Relaxed structures: InRhBr6

Sheets with different numbers of (001) layers were taken from layered InRhBr6, stacked as in the bulk. Indices refer to the conventional cell of the ordered crystal (C2). Each sheet stands free in vacuum, and its atoms and in-plane lattice relaxed.

InRhBr6 (C2), relaxed in rev-vdW-DF2 (Quantum ESPRESSO):
{"group": "C2", "cell": {"a": 6.614, "b": 11.407, "c": 6.5, "beta": 109.01}, "sites": [["Br", "4c", 0.2261, 0.8209, 0.2414], ["Br", "4c", 0.2311, 0.5134, 0.2391], ["Br", "4c", 0.2317, 0.6657, 0.764], ["In", "2a", 0, 0.0002, 0], ["Rh", "2a", 0, 0.6665, 0]]}

InRhBr6 (C2), relaxed in r2SCAN+D3(BJ) (VASP):
{"group": "C2", "cell": {"a": 6.572, "b": 11.343, "c": 6.51, "beta": 108.94}, "sites": [["Br", "4c", 0.2251, 0.8218, 0.2401], ["Br", "4c", 0.2327, 0.6647, 0.765], ["Br", "4c", 0.233, 0.5135, 0.2378], ["In", "2a", 0, 0.0001, 0], ["Rh", "2a", 0, 0.6665, 0]]}

InRhBr6 (C2), relaxed in vdW-DF-cx (SIESTA):
{"group": "C2", "cell": {"a": 6.603, "b": 11.393, "c": 6.523, "beta": 108.85}, "sites": [["Br", "4c", 0.2279, 0.8207, 0.2406], ["Br", "4c", 0.2302, 0.5127, 0.2393], ["Br", "4c", 0.232, 0.6664, 0.7631], ["In", "2a", 0, 0.0004, 0], ["Rh", "2a", 0, 0.6665, 0]]}

A sheet of InRhBr6 (C2), 1 layer, relaxed in HSE06+D3 (VASP):
8
Lattice="6.5901 -0.0132 0 -3.2837 5.7138 0 0 0 15.9685" pbc="T T F"
Br 0.962 2.039 6.525
Br -1.999 3.861 6.525
Br 1.06 5.515 6.525
In 0 0 7.984
Rh 0.008 3.805 7.984
Br -0.954 2.042 9.444
Br 2.015 3.853 9.444
Br -1.038 5.519 9.444

A sheet of InRhBr6 (C2), 1 layer, relaxed in rev-vdW-DF2 (Quantum ESPRESSO):
8
Lattice="6.6023 -0.0132 0 -3.2897 5.7243 0 0 0 15.9685" pbc="T T F"
Br 0.993 2.048 6.513
Br -2.012 3.84 6.513
Br 1.042 5.547 6.513
In 0 0 7.984
Rh 0.008 3.812 7.984
Br -0.985 2.052 9.455
Br 2.028 3.832 9.455
Br -1.02 5.551 9.455

A sheet of InRhBr6 (C2), 1 layer, relaxed in r2SCAN+D3(BJ) (VASP):
8
Lattice="6.5668 -0.0131 0 -3.2721 5.6936 0 0 0 15.9685" pbc="T T F"
Br 0.983 2.026 6.516
Br -2.009 3.829 6.516
Br 1.049 5.518 6.516
In 0 0 7.984
Rh 0.008 3.791 7.984
Br -0.975 2.03 9.453
Br 2.024 3.821 9.453
Br -1.027 5.523 9.453

A sheet of InRhBr6 (C2), 1 layer, relaxed in vdW-DF-cx (SIESTA):
8
Lattice="6.5877 -0.0131 0 -3.2825 5.7117 0 0 0 15.9685" pbc="T T F"
Br 1.003 2.044 6.505
Br -2.013 3.821 6.505
Br 1.034 5.545 6.505
In 0 0 7.984
Rh 0.008 3.803 7.984
Br -0.994 2.048 9.464
Br 2.029 3.813 9.464
Br -1.012 5.549 9.464

A sheet of InRhBr6 (C2), 2 layers, relaxed in HSE06+D3 (VASP):
16
Lattice="6.5861 -0.0118 0 -3.2805 5.7109 0 0 0 22.0853" pbc="T T F"
Br 0.966 2.042 6.386
Br -1.995 3.866 6.385
Br 1.064 5.517 6.387
In 0.002 0.004 7.849
Rh 0.01 3.806 7.845
Br -0.962 2.044 9.292
Br 2.019 3.846 9.302
Br -1.034 5.52 9.308
Br -0.091 0.208 12.784
Br 3.527 2.016 12.777
Br -0.006 3.691 12.793
Rh -1.053 1.973 14.241
In 2.243 3.867 14.236
Br 4.571 0.197 15.698
Br 0.953 2.019 15.699
Br -2.101 3.683 15.701

A sheet of InRhBr6 (C2), 2 layers, relaxed in rev-vdW-DF2 (Quantum ESPRESSO):
16
Lattice="6.5961 -0.0067 0 -3.281 5.7222 0 0 0 22.0853" pbc="T T F"
Br 1.004 2.056 6.487
Br -2.001 3.851 6.483
Br 1.05 5.557 6.486
In 0.002 0.007 7.958
Rh 0.016 3.818 7.955
Br -0.993 2.058 9.41
Br 2.039 3.829 9.429
Br -1.01 5.556 9.438
Br 3.523 1.994 12.647
Br -0.059 0.211 12.657
Br -0.028 3.722 12.675
Rh -1.055 1.973 14.13
In 2.247 3.877 14.127
Br 4.546 0.205 15.599
Br 0.965 1.99 15.598
Br -2.085 3.707 15.603

A sheet of InRhBr6 (C2), 2 layers, relaxed in r2SCAN+D3(BJ) (VASP):
16
Lattice="6.5602 -0.0079 0 -3.2643 5.6904 0 0 0 22.0853" pbc="T T F"
Br 0.992 2.033 6.484
Br -1.999 3.838 6.48
Br 1.056 5.526 6.484
Rh 0.014 3.795 7.95
In 0.002 0.006 7.953
Br -0.981 2.034 9.401
Br 2.033 3.818 9.418
Br -1.02 5.524 9.428
Br -0.066 0.2 12.667
Br 3.497 1.994 12.658
Br -0.014 3.701 12.684
Rh -1.049 1.963 14.135
In 2.235 3.855 14.133
Br 4.526 0.192 15.602
Br 0.967 1.99 15.602
Br -2.085 3.689 15.605

A sheet of InRhBr6 (C2), 2 layers, relaxed in vdW-DF-cx (SIESTA):
16
Lattice="6.5839 -0.0076 0 -3.2757 5.7112 0 0 0 22.0853" pbc="T T F"
Br 1.007 2.046 6.475
Br -2.007 3.828 6.471
Br 1.04 5.548 6.473
In 6.582 -0.006 7.956
Rh 0.012 3.805 7.952
Br -1.006 2.051 9.415
Br 2.036 3.804 9.432
Br -1.003 5.554 9.437
Br 3.512 1.979 12.648
Br -0.044 0.218 12.653
Br -0.033 3.729 12.67
Rh -1.05 1.974 14.134
In 2.245 3.875 14.129
Br 4.532 0.209 15.613
Br 0.971 1.984 15.61
Br -2.073 3.715 15.614
